Trigonal TiNbSnC from first principles

This crystal was modelled from TiNbGaC (P-3m1) by replacing Ga by Sn.

Method
Our DFT code relaxed the cell in r2SCAN, with our DFT code's soft PAW datasets, plane waves to 500 eV, Gaussian smearing of 0.1 eV. A copy was also relaxed with the hybrid HSE06 (our DFT code) and PBEsol (our DFT code).

Computing times, on virtual CPUs of a shared AMD EPYC server
Method | k-points | One run
r2SCAN (our DFT code) | 13×13×3 | 47 s on 1 CPU
PBEsol (our DFT code) | 13×13×3 | 30 s on 1 CPU
SCAN+rVV10 (VASP) | 13×13×3 | not given
r2SCAN+rVV10 (our DFT code) | 13×13×3 | 26 s on 1 CPU
HSE06 (our DFT code) | 11×11×3 | 28 s on 6 CPUs
One run is the wall time to compute the 8-atom cell from scratch, at fixed geometry with those k-points, plus any analysis of its bands, orbitals and charges, which differs between methods.

The formation energy's elemental references include diamond-cubic C. The resistivity is only the part that phonons cause in a perfect, ordered crystal, by the Boltzmann equation with harmonic phonons and no thermal expansion. In tests, half of 74 compounds measured 1.1 to 2 times r2SCAN's value, or 1.2 to 2.1 times PBEsol's, in part from their defects. A quarter measured more, carbides often several times as much, and a few about a third less than was computed. The mean over directions is the inverse of the mean conductivity, and is near a polycrystal's value. HSE06 tends to make a metal's bands too wide and its moments too large, so a GGA is often nearer to measurement.

Structure
data_TiNbSnC
_symmetry_space_group_name_H-M 'P-3m1'
_symmetry_Int_Tables_number 164
_cell_length_a 3.211
_cell_length_b 3.211
_cell_length_c 13.798
_cell_angle_alpha 90
_cell_angle_beta 90
_cell_angle_gamma 120
loop_
_atom_site_label
_atom_site_fract_x
_atom_site_fract_y
_atom_site_fract_z
C1 0 0 0
C2 0 0 0.5
Ti1 0.3333 0.6667 0.0796
Sn1 0.6667 0.3333 0.2461
Nb1 0.3333 0.6667 0.4157

Properties
Formation energy (eV/atom): r2SCAN gives −0.674, HSE06 gives −0.694, PBEsol gives −0.682
Volume per atom (Å³): r2SCAN gives 15.41, HSE06 gives 15.17, PBEsol gives 15.06
Resistivity from phonons at 300 K (mean over directions), in μΩ cm: r2SCAN gives 21.8, PBEsol gives 19.2
Bulk modulus (GPa): PBEsol gives 157

It has no band gap in r2SCAN, and the states at the Fermi level are mainly Ti d and Nb d. It has none in HSE06 either.

Stability
At 0 K, r2SCAN finds no imaginary vibration in a supercell of 400 atoms.